Relaxed structures: SiWO5

In SiWO5, one Si atom in 4 was replaced by Ga, Ge or Sb. All runs used one cell of 28 atoms, in which the atoms and the lattice relaxed.

SiWO5 (C2/c), relaxed in r2SCAN:
{"group": "C2/c", "cell": {"a": 7.431, "b": 7.416, "c": 7.341, "beta": 119.5}, "sites": [["O", "4e", 0, 0.0655, 0.75], ["O", "8f", 0.0011, 0.2457, 0.428], ["O", "8f", 0.2054, 0.4995, 0.8517], ["Si", "4e", 0, 0.3775, 0.25], ["W", "4a", 0, 0, 0]]}

SiWO5 (C2/c), relaxed in HISS:
{"group": "C2/c", "cell": {"a": 7.302, "b": 7.587, "c": 7.285, "beta": 118.73}, "sites": [["O", "4e", 0, 0.0635, 0.75], ["O", "8f", 0.0123, 0.2376, 0.0791], ["O", "8f", 0.2057, 0.4867, 0.3597], ["Si", "4e", 0, 0.3666, 0.25], ["W", "4a", 0, 0, 0]]}

Ga substituting for Si in SiWO5 (C2/c), 1 in 4, spin-polarized, relaxed in r2SCAN:
28
Lattice="7.5423 0 0.0024 -0.1175 -3.7102 -6.4136 -0.1175 3.7102 -6.4136" pbc="T T T"
O 1.378 0.019 -11.854
O 6.248 0.432 -11.301
Si 2.577 0.902 -11.211
O 3.718 -0.051 -10.573
W 5.425 -0.038 -9.652
O 1.53 -1.898 -9.237
O 5.055 1.804 -9.237
O 7.028 0.182 -8.796
Ga 0.796 -0.757 -8.017
O 4.567 -0.534 -8.015
Si 4.567 2.749 -8.015
O 2.106 0.182 -7.235
O 0.062 -1.898 -6.796
O 4.079 1.804 -6.794
W 7.402 -3.668 -6.434
W 3.709 -0.038 -6.379
O 7.168 1.873 -5.96
O 3.374 -1.86 -5.947
O 5.416 -0.051 -5.458
Si 6.557 0.902 -4.819
O 2.886 0.432 -4.729
O 0.214 0.019 -4.179
O 2.084 -1.837 -3.657
O 5.878 1.851 -3.67
W 1.849 0.043 -3.183
O 3.466 -0.052 -2.143
O 0.913 -0.46 -1.603
O 5.903 -0.052 -1.06

Ga substituting for Si in SiWO5 (C2/c), 1 in 4, spin-polarized, relaxed in PBEsol:
28
Lattice="7.5011 0 0.0281 -0.1387 -3.8034 -6.4546 -0.1387 3.8034 -6.4546" pbc="T T T"
O 1.348 0.089 -11.956
O 6.179 0.426 -11.348
O 3.646 0.017 -10.596
W 5.365 -0.038 -9.693
O 1.55 -1.989 -9.26
O 5.055 1.811 -9.255
O 6.992 0.113 -8.862
Ga 0.764 -0.851 -8.065
O 4.515 -0.519 -8.051
Si 4.515 2.762 -8.051
O 2.037 0.113 -7.24
O -0.022 -1.989 -6.869
O 3.974 1.811 -6.847
W 7.337 -3.764 -6.448
W 3.665 -0.038 -6.409
O 3.39 -1.867 -5.952
O 7.153 1.968 -5.945
O 5.384 0.017 -5.505
Si 2.668 -2.82 -4.821
O 2.85 0.426 -4.753
Si 6.5 0.983 -4.826
O 0.181 0.089 -4.174
O 2.016 -1.836 -3.702
O 5.778 1.936 -3.695
W 1.831 0.039 -3.198
O 3.457 -0.121 -2.183
O 0.903 -0.452 -1.61
O 5.85 -0.121 -1.009

Ga substituting for Si in SiWO5 (C2/c), 1 in 4, spin-polarized, relaxed in HISS:
28
Lattice="7.4515 0 -0.0717 -0.0531 -3.7693 -6.4882 -0.0531 3.7693 -6.4882" pbc="T T T"
O 1.517 0.08 -12.054
O 6.336 0.489 -11.486
O 3.756 0.028 -10.677
W 5.522 0.049 -9.967
O 5.131 1.798 -9.358
O 1.61 -2.025 -9.308
O 6.968 0.066 -8.88
O 4.591 -0.597 -8.155
Si 4.591 2.726 -8.155
Ga 0.865 -0.87 -8.119
O 2.213 0.066 -7.43
O 4.051 1.798 -6.952
O 0.12 -2.025 -6.93
W 3.659 0.049 -6.343
O 3.431 -1.796 -5.964
O 7.189 1.974 -6.031
O 5.426 0.028 -5.634
Si 2.718 -2.78 -4.882
Si 6.517 0.989 -4.94
O 2.845 0.489 -4.824
O 0.213 0.08 -4.184
O 5.804 1.973 -3.858
O 2.046 -1.795 -3.791
W 1.817 -0.003 -3.18
O 3.451 -0.135 -2.258
O 0.918 -0.519 -1.631
O 5.837 -0.135 -1.075
W 0.019 -0.003 -0.082

Ge substituting for Si in SiWO5 (C2/c), 1 in 4, relaxed in r2SCAN:
28
Lattice="7.4826 0 -0.0009 -0.1129 -3.7233 -6.4004 -0.1129 3.7233 -6.4004" pbc="T T T"
O 1.408 0.009 -11.851
O 6.281 0.454 -11.237
Si 2.584 0.909 -11.214
O 3.733 -0.025 -10.564
W 5.39 -0.011 -9.627
O 1.503 -1.894 -9.213
O 5.093 1.81 -9.18
O 7.05 0.123 -8.708
Ge 0.794 -0.86 -8.001
O 4.536 -0.509 -8.001
Si 4.536 2.782 -8.001
O 2.021 0.123 -7.294
O 0.085 -1.894 -6.788
O 3.978 1.81 -6.822
W 3.681 -0.011 -6.375
W 7.348 3.714 -6.407
O 3.35 -1.837 -5.946
O 7.104 1.888 -5.936
O 5.338 -0.025 -5.438
O 2.79 0.454 -4.765
Si 6.487 0.909 -4.788
O 0.18 0.009 -4.15
O 2.08 -1.836 -3.666
O 5.834 1.887 -3.656
W 1.836 -0.01 -3.194
O 3.46 -0.033 -2.198
O 0.907 -0.456 -1.6
O 5.837 -0.033 -1.003

Ge substituting for Si in SiWO5 (C2/c), 1 in 4, relaxed in PBEsol:
28
Lattice="7.4612 0 0.0131 -0.1245 -3.7912 -6.4287 -0.1245 3.7912 -6.4287" pbc="T T T"
O 1.392 0.056 -11.92
O 6.241 0.448 -11.275
O 3.691 0.019 -10.583
W 5.358 -0.011 -9.658
O 1.526 -1.958 -9.234
O 5.1 1.812 -9.194
O 7.031 0.078 -8.757
Ge 0.777 -0.924 -8.034
O 4.508 -0.501 -8.028
Si 4.508 2.792 -8.028
O 1.984 0.078 -7.298
O 3.915 1.812 -6.861
O 0.028 -1.958 -6.835
W 3.657 -0.011 -6.397
W 7.314 3.782 -6.421
O 3.364 -1.841 -5.949
O 7.106 1.955 -5.931
O 5.325 0.019 -5.473
Si 2.681 -2.825 -4.829
O 2.774 0.448 -4.781
Si 6.459 0.966 -4.798
O 0.162 0.056 -4.148
O 2.034 -1.836 -3.695
O 5.775 1.95 -3.678
W 1.825 -0.01 -3.206
O 3.458 -0.079 -2.224
O 0.902 -0.446 -1.606
O 5.806 -0.079 -0.974

Ge substituting for Si in SiWO5 (C2/c), 1 in 4, relaxed in HISS:
28
Lattice="7.3567 0 0.0298 -0.1372 -3.8132 -6.401 -0.1372 3.8132 -6.401" pbc="T T T"
O 1.359 0.116 -11.895
O 6.129 0.452 -11.211
O 3.602 0.079 -10.502
W 5.26 -0.008 -9.606
O 1.513 -2.009 -9.148
O 5.045 1.796 -9.116
O 6.927 0.008 -8.733
Ge 0.748 -0.967 -7.998
O 4.426 -0.496 -7.983
Si 4.426 2.771 -7.983
O 1.926 0.008 -7.233
O -0.016 -2.009 -6.847
O 3.808 1.796 -6.849
W 3.592 -0.008 -6.359
W 7.199 3.803 -6.378
O 3.341 -1.821 -5.891
O 7.026 1.999 -5.86
O 5.251 0.079 -5.463
Si 2.634 -2.799 -4.805
O 2.724 0.452 -4.754
Si 6.356 1.014 -4.76
O 0.137 0.116 -4.101
O 1.964 -1.814 -3.704
O 5.649 1.992 -3.673
W 1.792 -0.01 -3.187
O 3.416 -0.135 -2.236
O 0.885 -0.458 -1.597
O 5.711 -0.135 -0.927

Sb substituting for Si in SiWO5 (C2/c), 1 in 4, spin-polarized, relaxed in r2SCAN:
28
Lattice="7.5772 0 -0.0107 -0.1059 -3.7827 -6.3962 -0.1059 3.7827 -6.3962" pbc="T T T"
O 1.369 0.063 -11.843
O 6.249 0.378 -11.298
O 3.708 -0.04 -10.609
W 5.366 -0.031 -9.679
O 1.697 -1.951 -9.285
O 5.002 1.792 -9.248
O 7.042 0.336 -8.807
Sb 0.815 -0.781 -7.997
O 4.603 -0.545 -8.002
Si 4.603 2.749 -8.002
O 2.164 0.336 -7.197
O 4.205 1.792 -6.755
O -0.068 -1.951 -6.708
W 7.4 3.744 -6.432
W 3.84 -0.031 -6.325
O 3.357 -1.865 -5.985
O 7.21 1.918 -5.928
O 5.498 -0.04 -5.395
Si 2.69 -2.839 -4.855
Si 6.623 0.944 -4.753
O 2.958 0.378 -4.706
O 0.261 0.063 -4.15
O 2.103 -1.865 -3.68
O 5.956 1.918 -3.622
W 1.913 -0.039 -3.176
O 3.473 -0.119 -2.096
O 0.921 -0.41 -1.6
O 5.945 -0.119 -1.115

Sb substituting for Si in SiWO5 (C2/c), 1 in 4, spin-polarized, relaxed in PBEsol:
28
Lattice="7.539 0 -0.0019 -0.1128 -3.8716 -6.4329 -0.1128 3.8716 -6.4329" pbc="T T T"
O 1.368 0.122 -11.937
O 6.22 0.37 -11.34
O 3.675 0.023 -10.642
W 5.342 -0.028 -9.719
O 1.758 -2.04 -9.33
O 5.032 1.801 -9.272
O 7.029 0.279 -8.855
Sb 0.801 -0.897 -8.041
O 4.571 -0.531 -8.042
Si 4.571 2.763 -8.042
O 2.112 0.279 -7.229
O 7.384 -2.04 -6.755
O 4.11 1.801 -6.813
W 7.359 3.832 -6.452
W 3.8 -0.028 -6.365
O 3.374 -1.873 -6.004
O 7.202 2.007 -5.924
O 5.467 0.023 -5.443
Si 2.68 -2.852 -4.88
Si 6.575 1.019 -4.772
O 2.922 0.37 -4.745
O 0.234 0.122 -4.146
O 2.053 -1.864 -3.728
O 5.881 1.999 -3.648
W 1.896 -0.04 -3.199
O 3.47 -0.181 -2.146
O 0.914 -0.383 -1.608
O 5.897 -0.181 -1.072

Sb substituting for Si in SiWO5 (C2/c), 1 in 4, spin-polarized, relaxed in HISS:
28
Lattice="7.4244 0 0.0351 -0.1424 -3.8985 -6.4164 -0.1424 3.8985 -6.4164" pbc="T T T"
O 1.296 0.198 -11.939
O 6.057 0.379 -11.297
O 3.541 0.082 -10.568
W 5.204 -0.023 -9.676
O 1.701 -2.104 -9.202
O 4.944 1.787 -9.199
O 6.906 0.201 -8.869
Sb 0.75 -0.917 -8.016
O 4.462 -0.519 -7.999
Si 4.462 2.747 -7.999
O 2.019 0.201 -7.129
O 7.223 -2.104 -6.795
O 3.981 1.787 -6.798
W 7.214 3.853 -6.408
W 3.721 -0.023 -6.321
O 3.343 -1.855 -5.938
O 7.097 2.058 -5.843
O 5.384 0.082 -5.429
Si 2.615 -2.828 -4.858
O 2.868 0.379 -4.701
Si 6.452 1.07 -4.723
O 0.204 0.198 -4.093
O 1.97 -1.84 -3.738
O 5.724 2.044 -3.642
W 1.853 -0.045 -3.173
O 3.415 -0.236 -2.147
O 0.892 -0.438 -1.6
O 5.794 -0.236 -1.018
